Crystal record: Ag5In (P-6m2)

The starting structure is that of Ag (P6_3/mmc), with 1/6 of the Ag replaced by In in one ordered arrangement.

How was it computed?
Structure relaxed by r2SCAN in a DFT program. Relaxed separately: the hybrid HSE06.

Computing times, on virtual CPUs of a shared Intel Xeon server
Method | k-points | One run
r2SCAN | 16×16×3 | 3 min on 1 CPU
r2SCAN+SOC | 16×16×3 | 3.4 min on 2 CPUs
HSE06 | 13×13×3 | 2.4 min on 8 CPUs
One run is the wall time to compute the 6-atom cell from scratch, at fixed geometry with those k-points, plus any analysis of its bands, orbitals and charges, which differs between methods.

The plasma energy is the unscreened one, from the bands' slopes on the Fermi surface, which was sampled on a fine grid of its own, and not on the k-mesh. It is not the plasmon's energy, which is shifted by transitions between bands. Among metals that have been measured, Drude fits to optical data mostly come within 10% of such values for simple and noble metals. They are up to about 40% lower for transition metals and their compounds, and lower still for strongly correlated ones. The mean over directions is a root mean square. The resistivity is only the part that phonons cause in a perfect, ordered crystal, by the Boltzmann equation with harmonic phonons and no thermal expansion. In tests, half of 74 compounds measured 1.1 to 2 times r2SCAN's value, or 1.2 to 2.1 times PBEsol's, in part from their defects. A quarter measured more, carbides often several times as much, and a few about a third less than was computed. The mean over directions is the inverse of the mean conductivity, and is near a polycrystal's value. HSE06 tends to make a metal's bands too wide and its moments too large, so a GGA is often nearer to measurement.

Where are the atoms?
The crystal is hexagonal (P-6m2). Its primitive cell in fractional coordinates:
a, b, c = 2.984, 2.984, 14.269 Å; α, β, γ = 90°, 90°, 120°
Ag 0 0 0.8369
Ag 0.3333 0.6667 0
Ag 0 0 0.1631
Ag 0.3333 0.6667 0.3258
Ag 0.3333 0.6667 0.6742
In 0 0 0.5

What is known of its stability?
At 0 K, r2SCAN finds no imaginary vibration in a supercell of 300 atoms. In r2SCAN it is unstable against its elements.

What does the calculation predict?
Method | Formation energy (eV/atom) | Volume per atom (Å³) | Resistivity from phonons at 300 K (mean over directions), in μΩ cm | Drude plasma energy (mean over directions), in eV
r2SCAN | 0.029 | 18.34 | 5.1 | 7.80
HSE06 | 0.021 | 18.76 | n/a | n/a

It has no band gap in r2SCAN. It has none in HSE06 either.